Relaxed structures: Sn2WMoS8

Biaxial strain was applied to Sn2WMoS8 in the (100) plane. Positive strain is tensile. Indices refer to the conventional cell of the ordered crystal (Pmm2). The atoms and the rest of the lattice relaxed, so that the only stress is the imposed one.

Sn2WMoS8 (Pmm2), -1.5% biaxial strain in the (100) plane, relaxed in rVV10:
{"group": "Pmm2", "cell": {"a": 3.453, "b": 11.557, "c": 6.371}, "sites": [["Mo", "1c", 0.5, 0, 0.8499], ["S", "2g", 0, 0.1308, 0.7099], ["S", "2g", 0, 0.3628, 0.3666], ["S", "2h", 0.5, 0.1369, 0.1362], ["S", "2h", 0.5, 0.3688, 0.7881], ["Sn", "1a", 0, 0, 0.342], ["Sn", "1d", 0.5, 0.5, 0.1572], ["W", "1b", 0, 0.5, 0.6491]]}

Sn2WMoS8 (Pmm2), -3% biaxial strain in the (100) plane, relaxed in rVV10:
{"group": "Pmm2", "cell": {"a": 3.475, "b": 11.381, "c": 6.274}, "sites": [["Mo", "1c", 0.5, 0, 0.8491], ["S", "2g", 0, 0.1326, 0.7106], ["S", "2g", 0, 0.361, 0.3635], ["S", "2h", 0.5, 0.1387, 0.1393], ["S", "2h", 0.5, 0.367, 0.7875], ["Sn", "1a", 0, 0, 0.3442], ["Sn", "1d", 0.5, 0.5, 0.1551], ["W", "1b", 0, 0.5, 0.6499]]}

Sn2WMoS8 (Pmm2), -4.5% biaxial strain in the (100) plane, relaxed in rVV10:
{"group": "Pmm2", "cell": {"a": 3.502, "b": 11.205, "c": 6.177}, "sites": [["Mo", "1c", 0.5, 0, 0.8493], ["S", "2g", 0, 0.1344, 0.7128], ["S", "2g", 0, 0.3592, 0.3595], ["S", "2h", 0.5, 0.1405, 0.1431], ["S", "2h", 0.5, 0.3652, 0.7853], ["Sn", "1a", 0, 0, 0.3473], ["Sn", "1d", 0.5, 0.5, 0.1521], ["W", "1b", 0, 0.5, 0.6497]]}

Sn2WMoS8 (Pmm2), -4.5% biaxial strain in the (100) plane, other dimensions held, relaxed in rVV10:
{"group": "Pmm2", "cell": {"a": 3.43, "b": 11.205, "c": 6.177}, "sites": [["Mo", "1c", 0.5, 0, 0.8447], ["S", "2g", 0, 0.1351, 0.7055], ["S", "2g", 0, 0.3589, 0.3628], ["S", "2h", 0.5, 0.1408, 0.1397], ["S", "2h", 0.5, 0.3644, 0.7928], ["Sn", "1a", 0, 0, 0.3428], ["Sn", "1d", 0.5, 0.5, 0.1565], ["W", "1b", 0, 0.5, 0.6544]]}
